Crystal record: PbSiN2 (P-6m2)

The starting structure is that of BN (P6_3/mmc), with B replaced by equal parts of Pb and Si in one ordered arrangement.

Method
VASP relaxed the cell in rev-vdW-DF2, with PBE PAW potentials (N, Si, Pb_d), a 520 eV cutoff, Gaussian smearing of 0.1 eV.

Computing times, on virtual CPUs of a shared server
Method | k-points | One run
rev-vdW-DF2 (VASP) | 12×12×6 | 86 s on 1 CPU
r2SCAN+rVV10 (VASP) | 12×12×6 | 6.1 min on 1 CPU
One run is the wall time to compute the 4-atom cell from scratch, at fixed geometry with those k-points, plus any analysis of its bands, orbitals and charges, which differs between methods.

A machine-learned potential finds that this structure, once disturbed, distorts and gains at least 1013 meV per atom. The density of states is a broadened average over interpolated bands, and can be 20% or more from the value at the Fermi level itself. The Fermi velocity is from interpolated bands, which at times puts it 10 to 20% too low.

Structure
The crystal is hexagonal (P-6m2). Its primitive cell in extended XYZ format, in Å:
4
Lattice="3.5487 0 0 -1.7743 3.0732 0 0 0 6.0026" pbc="T T T"
N 1.774 1.024 0
N 0 2.049 3.001
Si 0 0 3.001
Pb 0 0 0

Stability
In rev-vdW-DF2 it is unstable against its elements.

Properties
Formation energy (eV/atom): rev-vdW-DF2 gives 0.998
Volume per atom (Å³): rev-vdW-DF2 gives 16.37
Density of states at E_F (states/eV per atom): rev-vdW-DF2 gives 0.60
Mean Fermi velocity (10⁵ m/s): rev-vdW-DF2 gives 4.4

It has no band gap in rev-vdW-DF2.